Relaxed structures: GaAl4N5

In GaAl4N5, a fraction x of the Al atoms was replaced by Sc. Every composition used one cell of 10 atoms with 4 of these sites, and the atoms and the lattice relaxed.

GaAl4N5 (I-4), relaxed in optPBE-vdW (VASP):
{"group": "I-4", "cell": {"a": 7.013, "c": 4.437}, "sites": [["Al", "8g", 0.0994, 0.3013, 0.5002], ["Ga", "2a", 0, 0, 0], ["N", "2d", 0, 0.5, 0.75], ["N", "8g", 0.1035, 0.7945, 0.2584]]}

GaAl4N5 (I-4), relaxed in HISS (our DFT code):
{"group": "I-4", "cell": {"a": 6.908, "c": 4.37}, "sites": [["Al", "8g", 0.0995, 0.3011, 0.5], ["Ga", "2a", 0, 0, 0], ["N", "2d", 0, 0.5, 0.75], ["N", "8g", 0.1028, 0.7957, 0.2567]]}

GaScAl3N5 (P1), relaxed in PBEsol (our DFT code):
10
Lattice="-3.5398 3.5332 2.2539 3.54 -3.5335 2.2545 3.5611 3.5548 -2.2543" pbc="T T T"
N 2.19 4.22 -1.001
Ga 0.009 0.029 0.004
Sc 4.264 1.424 -0.005
Al 1.407 2.814 0.01
N -0.05 3.459 1.038
N 1.509 -0.636 1.066
N 2.746 2.16 1.189
Al 2.115 0.72 2.246
Al -0.672 2.121 2.243
N 0.737 1.451 3.353

GaScAl3N5 (P1), relaxed in r2SCAN (our DFT code):
10
Lattice="-3.5395 3.5314 2.2545 3.5397 -3.5316 2.2552 3.5625 3.5546 -2.2549" pbc="T T T"
N 2.196 4.216 -0.994
Ga 0.01 0.03 0.005
Sc 4.265 1.425 -0.005
Al 1.407 2.812 0.011
N -0.053 3.451 1.033
N 1.515 -0.631 1.062
N 2.74 2.162 1.194
Al 2.115 0.721 2.246
Al -0.67 2.12 2.243
N 0.739 1.453 3.352

GaSc2Al2N5 (C2), relaxed in PBEsol (our DFT code):
{"group": "C2", "cell": {"a": 10.207, "b": 4.598, "c": 7.221, "beta": 134.61}, "sites": [["Al", "4c", 0.1044, 0.5005, 0.8047], ["Ga", "2a", 0, 0.0019, 0], ["N", "2b", 0, 0.7111, 0.5], ["N", "4c", 0.0842, 0.2557, 0.2863], ["N", "4c", 0.1953, 0.7637, 0.0792], ["Sc", "4c", 0.2015, 0.9987, 0.6077]]}

GaSc2Al2N5 (C2), relaxed in r2SCAN (our DFT code):
{"group": "C2", "cell": {"a": 10.222, "b": 4.607, "c": 7.232, "beta": 134.62}, "sites": [["Al", "4c", 0.1046, 0.5004, 0.8049], ["Ga", "2a", 0, 0.0024, 0], ["N", "2b", 0, 0.7082, 0.5], ["N", "4c", 0.083, 0.2562, 0.285], ["N", "4c", 0.195, 0.7645, 0.0777], ["Sc", "4c", 0.2016, 0.9986, 0.6082]]}

GaSc2Al2N5 (C2), relaxed in optPBE-vdW (VASP):
{"group": "C2", "cell": {"a": 10.329, "b": 4.645, "c": 7.304, "beta": 134.76}, "sites": [["Al", "4c", 0.1045, 0.5005, 0.8045], ["Ga", "2a", 0, 0.0018, 0], ["N", "2b", 0, 0.709, 0.5], ["N", "4c", 0.0837, 0.2578, 0.2865], ["N", "4c", 0.1962, 0.7629, 0.0786], ["Sc", "4c", 0.2013, 0.9985, 0.6076]]}

GaSc2Al2N5 (C2), relaxed in HISS (our DFT code):
{"group": "C2", "cell": {"a": 10.172, "b": 4.587, "c": 7.196, "beta": 134.58}, "sites": [["Al", "4c", 0.1047, 0.5002, 0.8051], ["Ga", "2a", 0, 0.003, 0], ["N", "2b", 0, 0.7081, 0.5], ["N", "4c", 0.0829, 0.2557, 0.2846], ["N", "4c", 0.1944, 0.7651, 0.0775], ["Sc", "4c", 0.2019, 0.9985, 0.6086]]}

GaSc3AlN5 (P1), relaxed in PBEsol (our DFT code):
10
Lattice="-3.7054 3.7315 2.3476 3.7037 -3.7298 2.3422 3.6653 3.6896 -2.3449" pbc="T T T"
N 2.223 4.407 -1.235
Sc 4.386 1.499 -0.004
Sc 1.466 2.921 0.003
N -0.093 3.759 1.086
N 1.489 -0.623 1.2
N 2.916 2.18 1.321
Sc -0.747 2.237 2.334
Al 2.19 0.738 2.356
Ga -3.676 3.719 2.352
N 0.774 1.371 3.486

GaSc3AlN5 (P1), relaxed in r2SCAN (our DFT code):
10
Lattice="-3.7179 3.746 2.3558 3.7161 -3.7444 2.3506 3.6735 3.7 -2.3533" pbc="T T T"
N 2.231 4.418 -1.244
Sc 4.396 1.505 -0.004
Sc 1.469 2.927 0.004
N -0.102 3.774 1.083
N 1.493 -0.616 1.206
N 2.921 2.184 1.336
Sc -0.75 2.245 2.342
Al 2.195 0.74 2.366
Ga -3.687 3.733 2.362
N 0.78 1.367 3.497

GaSc4N5 (I-4), relaxed in PBEsol (our DFT code):
{"group": "I-4", "cell": {"a": 7.551, "c": 4.773}, "sites": [["Ga", "2a", 0, 0, 0], ["N", "2d", 0, 0.5, 0.75], ["N", "8g", 0.0955, 0.806, 0.238], ["Sc", "8g", 0.1007, 0.2973, 0.5017]]}

GaSc4N5 (I-4), relaxed in r2SCAN (our DFT code):
{"group": "I-4", "cell": {"a": 7.588, "c": 4.798}, "sites": [["Ga", "2a", 0, 0, 0], ["N", "2d", 0, 0.5, 0.75], ["N", "8g", 0.0951, 0.8066, 0.2371], ["Sc", "8g", 0.1009, 0.2971, 0.5018]]}

GaSc4N5 (I-4), relaxed in optPBE-vdW (VASP):
{"group": "I-4", "cell": {"a": 7.648, "c": 4.836}, "sites": [["Ga", "2a", 0, 0, 0], ["N", "2d", 0, 0.5, 0.75], ["N", "8g", 0.0958, 0.8056, 0.2387], ["Sc", "8g", 0.1007, 0.2975, 0.5018]]}

GaSc4N5 (I-4), relaxed in HISS (our DFT code):
{"group": "I-4", "cell": {"a": 7.558, "c": 4.782}, "sites": [["Ga", "2a", 0, 0, 0], ["N", "2d", 0, 0.5, 0.75], ["N", "8g", 0.0948, 0.807, 0.2367], ["Sc", "8g", 0.1011, 0.297, 0.5019]]}
